Relaxed structures: Ti8Ta2C5

In Ti8Ta2C5, one Ti atom in 16 (site 2 of 4) was replaced by V or Mo. All runs used one cell of 30 atoms, in which the atoms and the lattice relaxed.

Ti8Ta2C5 (P-1), relaxed in PBEsol:
{"group": "P-1", "cell": {"a": 3.057, "b": 5.921, "c": 11.054, "alpha": 80.12, "beta": 82.09, "gamma": 89.75}, "sites": [["C", "1c", 0, 0.5, 0], ["C", "2i", 0.2009, 0.1008, 0.5987], ["C", "2i", 0.397, 0.6935, 0.205], ["Ta", "2i", 0.4949, 0.7498, 0.0057], ["Ti", "2i", 0.0983, 0.5453, 0.8011], ["Ti", "2i", 0.1057, 0.0597, 0.793], ["Ti", "2i", 0.2957, 0.14, 0.4052], ["Ti", "2i", 0.3028, 0.6582, 0.3971]]}

V substituting for Ti (site 2 of 4) in Ti8Ta2C5 (P-1), 1 in 16, relaxed in PBEsol:
30
Lattice="-0.0005 6.1103 -0.0022 1.0543 3.0572 -5.8214 -10.885 -1.5266 -0.0197" pbc="T T T"
Ti -7.644 4.587 -5.49
Ti -7.644 7.636 -5.49
C -5.57 4.569 -5.218
C -5.57 7.656 -5.219
Ti -3.497 4.574 -5.009
Ti -3.497 7.653 -5.009
Ta -10.01 3.056 -4.382
Ta -10.039 6.112 -4.382
C -7.921 6.112 -4.057
C -7.886 3.057 -4.043
V -5.898 3.058 -3.922
Ti -5.866 6.113 -3.828
Ti -1.585 3.058 -3.186
Ti -1.599 6.11 -3.184
C -10.344 1.53 -2.927
C -10.349 4.584 -2.931
Ti -8.213 1.523 -2.657
Ti -8.213 4.591 -2.658
Ti -3.995 1.547 -2.012
Ti -3.996 4.564 -2.013
C -1.918 1.53 -1.798
C -1.919 4.583 -1.798
Ta 0.208 1.527 -1.458
Ta 0.208 4.586 -1.458
Ti -6.341 0 -0.818
Ti -6.337 3.055 -0.812
C -4.272 0 -0.612
C -4.263 3.056 -0.58
Ti -2.197 0.003 -0.362
Ti -2.186 3.055 -0.358

Mo substituting for Ti (site 2 of 4) in Ti8Ta2C5 (P-1), 1 in 16, relaxed in PBEsol:
30
Lattice="0.0016 6.1278 0.014 1.0638 3.0508 -5.8297 -10.8747 -1.5348 -0.006" pbc="T T T"
Ti -7.64 4.594 -5.474
Ti -7.64 7.644 -5.467
C -5.553 4.588 -5.246
C -5.553 7.642 -5.24
Ti -3.469 4.567 -5.006
Ti -3.47 7.655 -4.998
Ta -10.008 3.057 -4.36
Ta -10.033 6.122 -4.355
C -7.905 3.053 -4.034
C -7.911 6.117 -4.04
Mo -5.847 3.049 -3.865
Ti -5.847 6.113 -3.823
Ti -1.585 3.061 -3.178
Ti -1.598 6.123 -3.164
C -10.335 1.523 -2.912
C -10.339 4.586 -2.908
Ti -8.208 1.506 -2.648
Ti -8.206 4.597 -2.641
Ti -3.985 1.553 -2
Ti -3.985 4.572 -1.993
C -1.912 1.527 -1.791
C -1.911 4.589 -1.786
Ta 0.21 1.521 -1.462
Ta 0.214 4.588 -1.453
Ti -6.323 0.002 -0.82
Ti -6.315 3.065 -0.799
C -4.262 -0.003 -0.608
C -4.24 3.061 -0.552
Ti -2.19 -0.007 -0.359
Ti -2.169 3.056 -0.348
